MgCuO2 (Pmn21)

This crystal was modelled from MgZnO2 (Pmn21; itself made from ZnO by substitution) by replacing Zn by Cu.

Method
Our DFT code relaxed the cell in PBE, with our DFT code's soft PAW datasets, plane waves to 420 eV, Gaussian smearing of 0.1 eV. That geometry also served for PBE+U (VASP; U = 4 eV on Co d, U = 7 eV on Cu d, U = 5 eV on Zn d) and r2SCAN (our DFT code). A copy was also relaxed with the machine-learned potential MACE-MPA-0.

Computing times, on virtual CPUs of a shared Intel Xeon (Granite Rapids) server
Method | k-points | One run
PBE (our DFT code) | 11×6×7 | 2.1 min on 6 CPUs
PBE+U (VASP) | 11×6×7 | not given
r2SCAN (our DFT code) | 11×6×7 | 4.7 min on 2 CPUs
HSE06 (our DFT code) | 6×4×4 | 16 min on 6 CPUs
MACE-MPA-0 | n/a | under 1 s on 1 CPU
One run is the wall time to compute the 8-atom cell from scratch, at fixed geometry with those k-points, plus any analysis of its bands, orbitals and charges, which differs between methods.

The density of states is a broadened average over interpolated bands, and can be 20% or more from the value at the Fermi level itself. The spins were started parallel, and another order may lie lower.

Structure
The crystal is orthorhombic (Pmn21). Its primitive cell in POSCAR format:
MgCuO2
1.0
3.3084 0 0
0 5.5295 0
0 0 5.2469
O Mg Cu
4 2 2
Direct
0.5 0.5702 0.1224
0.5 0.9332 0.6226
0 0.0668 0.1226
0 0.4298 0.6224
0.5 0.5861 0.4996
0 0.4139 0.9996
0.5 0.9141 0.9948
0 0.0859 0.4948

Properties
Property | Method and value
Band gap (eV) | PBE gives 0.00, PBE+U gives 1.30, r2SCAN gives 0.00
Formation energy (eV/atom) | PBE gives −1.463
Spin moment per atom (μB) | PBE gives 0.22, PBE+U gives 0.25, r2SCAN gives 0.25
Volume per atom (Å³) | PBE gives 12.00, MACE-MPA-0 gives 11.95
Bulk modulus (GPa) | MACE-MPA-0 gives 120
Density of states at E_F (states/eV per atom) | PBE gives 0.67, r2SCAN gives 0.50

It has no band gap in PBE, and the states at the Fermi level are mainly Cu d and O p.

Stability
At 0 K, MACE-MPA-0 finds no imaginary vibration in a supercell of 32 atoms.